Relaxed structures: Al2Cu

Films of Al2Cu with (010) faces were cut to different thicknesses. Each has the bulk's composition, and bare surfaces. Indices refer to the conventional cell of the ordered crystal (P21/m). On the cubic axes of the simpler crystal in which Al and Cu aren't told apart, (010) is of the type {110}. The in-plane lattice was held at the bulk's, and all atoms relaxed.

Al2Cu (P21/m), relaxed in r2SCAN:
{"group": "P2_1/m", "cell": {"a": 4.598, "b": 2.782, "c": 6.655, "beta": 90.51}, "sites": [["Al", "2e", 0.1074, 0.75, 0.3386], ["Al", "2e", 0.2526, 0.25, 0.9864], ["Cu", "2e", 0.4072, 0.75, 0.6665]]}

Al2Cu (P21/m), relaxed in PBEsol:
{"group": "P2_1/m", "cell": {"a": 4.596, "b": 2.784, "c": 6.661, "beta": 90.3}, "sites": [["Al", "2e", 0.11, 0.75, 0.3387], ["Al", "2e", 0.253, 0.25, 0.9832], ["Cu", "2e", 0.407, 0.75, 0.6649]]}

Al2Cu (P21/m), relaxed in r2SCAN+D4:
{"group": "P2_1/m", "cell": {"a": 4.58, "b": 2.769, "c": 6.625, "beta": 90.46}, "sites": [["Al", "2e", 0.1072, 0.75, 0.3384], ["Al", "2e", 0.2526, 0.25, 0.9865], ["Cu", "2e", 0.4071, 0.75, 0.6664]]}

The (010) surface of Al2Cu (P21/m), 5.6 Å film, relaxed in r2SCAN:
12
Lattice="6.6532 -0.0278 0 -0.0237 4.5959 0 0 0 17.1757" pbc="T T F"
Al 0.489 1.347 6.368
Al 4.883 4.514 6.618
Cu 2.677 3.274 7.048
Cu 4.954 2.232 7.339
Al 2.707 1.008 7.869
Al 0.436 3.52 7.994
Al 6.193 1.048 9.181
Al 3.922 3.56 9.306
Cu 1.676 2.336 9.837
Cu 3.953 1.294 10.128
Al 1.746 0.054 10.558
Al 6.14 3.221 10.808

The (010) surface of Al2Cu (P21/m), 5.6 Å film, relaxed in PBEsol:
12
Lattice="6.6606 -0.015 0 -0.0149 4.5958 0 0 0 17.1757" pbc="T T F"
Al 0.519 1.35 6.341
Al 4.907 4.532 6.591
Cu 2.696 3.318 7.035
Cu 4.979 2.252 7.32
Al 2.741 1.048 7.874
Al 0.456 3.517 7.999
Al 6.19 1.064 9.176
Al 3.905 3.533 9.302
Cu 1.667 2.329 9.856
Cu 3.949 1.263 10.141
Al 1.738 0.049 10.585
Al 6.127 3.231 10.834

The (010) surface of Al2Cu (P21/m), 5.6 Å film, relaxed in r2SCAN+D4:
12
Lattice="6.6254 -0.0234 0 -0.0206 4.58 0 0 0 17.1757" pbc="T T F"
Al 0.513 1.34 6.371
Al 4.876 4.508 6.605
Cu 2.666 3.278 7.019
Cu 4.945 2.235 7.321
Al 2.715 1.024 7.887
Al 0.444 3.506 7.999
Al 6.161 1.05 9.176
Al 3.889 3.532 9.289
Cu 1.66 2.321 9.855
Cu 3.939 1.279 10.157
Al 1.729 0.048 10.57
Al 6.091 3.216 10.805

The (010) surface of Al2Cu (P21/m), 7.0 Å film, relaxed in r2SCAN:
15
Lattice="6.6532 -0.0278 0 -0.0237 4.5959 0 0 0 18.5676" pbc="T T F"
Al 6.633 1.148 6.475
Al 4.357 4.106 6.532
Cu 2.202 2.728 6.775
Al 2.246 0.472 7.845
Cu 4.459 1.849 7.844
Al 0.031 3.428 7.877
Al 6.535 1.123 9.284
Cu 2.169 2.685 9.284
Al 4.343 4.055 9.284
Al 2.246 0.472 10.723
Cu 4.459 1.849 10.724
Al 0.031 3.428 10.69
Cu 2.202 2.728 11.793
Al 4.357 4.106 12.036
Al 6.633 1.148 12.092

The (010) surface of Al2Cu (P21/m), 7.0 Å film, relaxed in PBEsol:
15
Lattice="6.6606 -0.015 0 -0.0149 4.5958 0 0 0 18.5676" pbc="T T F"
Al 6.633 1.17 6.463
Al 4.369 4.096 6.522
Cu 2.217 2.741 6.788
Al 2.251 0.485 7.841
Cu 4.46 1.85 7.85
Al 0.05 3.433 7.875
Al 6.532 1.139 9.284
Cu 2.182 2.686 9.284
Al 4.355 4.051 9.284
Al 2.251 0.485 10.726
Cu 4.46 1.85 10.718
Al 0.05 3.433 10.692
Cu 2.217 2.741 11.78
Al 4.369 4.096 12.046
Al 6.633 1.17 12.104

The (010) surface of Al2Cu (P21/m), 7.0 Å film, relaxed in r2SCAN+D4:
15
Lattice="6.6254 -0.0234 0 -0.0206 4.58 0 0 0 18.5676" pbc="T T F"
Al 6.605 1.148 6.474
Al 4.342 4.095 6.533
Cu 2.193 2.719 6.774
Al 2.236 0.471 7.85
Cu 4.441 1.845 7.853
Al 0.033 3.416 7.881
Al 6.512 1.123 9.284
Cu 2.165 2.677 9.284
Al 4.33 4.047 9.284
Al 2.236 0.471 10.718
Cu 4.441 1.845 10.715
Al 0.033 3.416 10.686
Cu 2.193 2.719 11.793
Al 4.342 4.095 12.035
Al 6.605 1.148 12.093

The (010) surface of Al2Cu (P21/m), 8.4 Å film, relaxed in r2SCAN:
18
Lattice="6.6532 -0.0278 0 -0.0237 4.5959 0 0 0 19.9595" pbc="T T F"
Al 6.643 1.13 6.466
Al 4.381 4.106 6.524
Cu 2.235 2.735 6.787
Al 2.275 0.481 7.831
Al 0.052 3.419 7.831
Cu 4.487 1.87 7.897
Al 6.581 1.125 9.298
Cu 2.19 2.731 9.349
Al 4.38 4.082 9.303
Cu 4.44 1.837 10.61
Al 2.25 0.487 10.657
Al 0.049 3.443 10.662
Al 6.577 1.149 12.128
Cu 2.142 2.698 12.063
Al 4.355 4.087 12.129
Cu 4.395 1.833 13.172
Al 2.248 0.462 13.435
Al -0.013 3.438 13.494

The (010) surface of Al2Cu (P21/m), 8.4 Å film, relaxed in PBEsol:
18
Lattice="6.6606 -0.015 0 -0.0149 4.5958 0 0 0 19.9595" pbc="T T F"
Al 6.648 1.151 6.454
Al 4.399 4.099 6.516
Cu 2.259 2.752 6.804
Al 2.285 0.5 7.824
Al 0.076 3.422 7.829
Cu 4.493 1.875 7.907
Al 6.578 1.138 9.295
Al 4.392 4.082 9.303
Cu 2.204 2.737 9.354
Cu 4.442 1.844 10.605
Al 2.253 0.499 10.657
Al 0.068 3.443 10.664
Al 6.57 1.159 12.13
Cu 2.153 2.706 12.053
Al 4.36 4.081 12.136
Cu 4.387 1.829 13.156
Al 2.247 0.482 13.444
Al -0.002 3.43 13.506

The (010) surface of Al2Cu (P21/m), 8.4 Å film, relaxed in r2SCAN+D4:
18
Lattice="6.6254 -0.0234 0 -0.0206 4.58 0 0 0 19.9595" pbc="T T F"
Al 6.614 1.13 6.469
Al 4.363 4.094 6.526
Cu 2.223 2.724 6.79
Al 2.263 0.48 7.84
Al 0.051 3.407 7.839
Cu 4.467 1.866 7.907
Al 6.554 1.125 9.3
Al 4.365 4.072 9.303
Cu 2.184 2.722 9.351
Cu 4.421 1.834 10.609
Al 2.24 0.485 10.656
Al 0.051 3.431 10.66
Al 6.553 1.149 12.121
Cu 2.138 2.69 12.052
Al 4.342 4.077 12.119
Cu 4.381 1.833 13.17
Al 2.242 0.462 13.433
Al -0.009 3.427 13.49

The (010) surface of Al2Cu (P21/m), 9.7 Å film, relaxed in r2SCAN:
21
Lattice="6.6532 -0.0278 0 -0.0237 4.5959 0 0 0 21.3514" pbc="T T F"
Al 6.618 1.142 6.44
Al 4.385 4.114 6.527
Cu 2.233 2.738 6.833
Al 2.255 0.478 7.83
Al 0.041 3.423 7.835
Cu 4.464 1.864 7.907
Al 6.546 1.124 9.265
Al 4.355 4.064 9.293
Cu 2.166 2.71 9.382
Al 2.22 0.47 10.676
Cu 4.432 1.806 10.676
Al 0.014 3.435 10.676
Cu 2.166 2.71 11.969
Al 6.546 1.124 12.087
Al 4.355 4.064 12.059
Cu 4.464 1.864 13.444
Al 2.255 0.478 13.521
Al 0.041 3.423 13.517
Cu 2.233 2.738 14.518
Al 4.385 4.114 14.824
Al 6.618 1.142 14.912

The (010) surface of Al2Cu (P21/m), 9.7 Å film, relaxed in PBEsol:
21
Lattice="6.6606 -0.015 0 -0.0149 4.5958 0 0 0 21.3514" pbc="T T F"
Al 6.611 1.165 6.429
Al 4.401 4.1 6.516
Cu 2.256 2.759 6.848
Al 2.26 0.499 7.82
Al 0.062 3.426 7.833
Cu 4.464 1.865 7.918
Al 6.54 1.138 9.263
Al 4.365 4.06 9.291
Cu 2.18 2.711 9.388
Al 2.222 0.478 10.676
Cu 4.433 1.81 10.676
Al 0.034 3.433 10.676
Cu 2.18 2.711 11.963
Al 6.54 1.138 12.088
Al 4.365 4.06 12.061
Cu 4.464 1.865 13.433
Al 2.26 0.499 13.532
Al 0.062 3.426 13.518
Cu 2.256 2.759 14.503
Al 4.401 4.1 14.836
Al 6.611 1.165 14.922

The (010) surface of Al2Cu (P21/m), 9.7 Å film, relaxed in r2SCAN+D4:
21
Lattice="6.6254 -0.0234 0 -0.0206 4.58 0 0 0 21.3514" pbc="T T F"
Al 6.592 1.143 6.447
Al 4.369 4.103 6.533
Cu 2.223 2.728 6.837
Al 2.244 0.477 7.842
Al 0.042 3.412 7.846
Cu 4.445 1.86 7.92
Al 6.521 1.125 9.271
Al 4.342 4.054 9.297
Cu 2.161 2.703 9.386
Al 2.211 0.47 10.676
Cu 4.414 1.804 10.676
Al 0.018 3.423 10.676
Cu 2.161 2.703 11.965
Al 6.521 1.125 12.081
Al 4.342 4.054 12.054
Cu 4.445 1.86 13.431
Al 2.244 0.477 13.509
Al 0.042 3.412 13.505
Cu 2.223 2.728 14.514
Al 4.369 4.103 14.818
Al 6.592 1.143 14.904
